Monoclinic Cd4HgTe2Se3 from first principles

Cd4HgTe2Se3 was modelled from Cd4HgTe5 (Imm2; itself made from CdTe by substitution) by replacing 60% of the Te by Se in an ordered pattern.

How was it computed?
r2SCAN: meta-GGA DFT (VASP), gave the structure
HSE06: hybrid DFT (VASP), at the r2SCAN geometry
PBEsol: plane-wave DFT (VASP), relaxed for itself

Computing times, on virtual CPUs of a shared server
Method | k-points | One run
r2SCAN (VASP) | 6×6×6 | not given
r2SCAN (GPAW) | 6×6×6 | 11 min on 8 CPUs
PBEsol (VASP) | 6×6×6 | not given
rSCAN (VASP) | 6×6×6 | not given
HSE06 (VASP) | 3×3×3 | not given
One run is the wall time to compute the 10-atom cell from scratch, at fixed geometry with those k-points, plus any analysis of its bands, orbitals and charges, which differs between methods.

Spin-orbit coupling is left out of the properties listed below, though the crystal holds Hg and Te.

Where are the atoms?
data_Cd4HgTe2Se3
_symmetry_space_group_name_H-M 'Cm'
_symmetry_Int_Tables_number 8
_cell_length_a 23.203
_cell_length_b 4.475
_cell_length_c 6.295
_cell_angle_alpha 90
_cell_angle_beta 105.7
_cell_angle_gamma 90
loop_
_atom_site_label
_atom_site_fract_x
_atom_site_fract_y
_atom_site_fract_z
Cd1 0.7006 0 0.7194
Cd2 0.094 0 0.0792
Cd3 0.8996 0 0.9197
Cd4 0.2997 0 0.2877
Te1 0.1971 0 0.4456
Se1 0.6004 0 0.852
Se2 0.0006 0 0.2475
Te2 0.4022 0 0.6513
Se3 0.8 0 0.0532
Hg1 0.5057 0 0.4943

What is known of its stability?
At 0 K, the machine-learned potential PET-OMat-S+D3(BJ) finds no imaginary vibration in a supercell of 80 atoms. Its r2SCAN energy of mixing from Cd4HgTe5 and Cd4HgSe5 in the Imm2 structure is +14 meV/atom.

What does the calculation predict?
Property | r2SCAN | HSE06 | PBEsol
Band gap (eV) | 0.55 | 0.98 | 0.09
Formation energy (eV/atom) | −0.570 | n/a | −0.411
Volume per atom (Å³) | 31.46 | n/a | 30.65
Harmonic-mean electron mass (m_e) | 0.060 | n/a | n/a

In r2SCAN the gap is direct; the valence edge is mainly Te p and Se p.